Relaxed structures: Ti

Films of Ti with (0001) faces were cut to different thicknesses. Each has the bulk's composition, and bare surfaces. The in-plane lattice was held at the bulk's, and all atoms relaxed.

The (0001) surface of Ti (P63/mmc), 13.8 Å film, relaxed in PBEsol (Quantum ESPRESSO):
6
Lattice="2.9005 0 0 -1.4503 2.5119 0 0 0 24.4717" pbc="T T F"
Ti 0 1.675 6.613
Ti 1.45 0.837 8.749
Ti 0 1.675 11.105
Ti 1.45 0.837 13.366
Ti 0 1.675 15.723
Ti 1.45 0.837 17.859
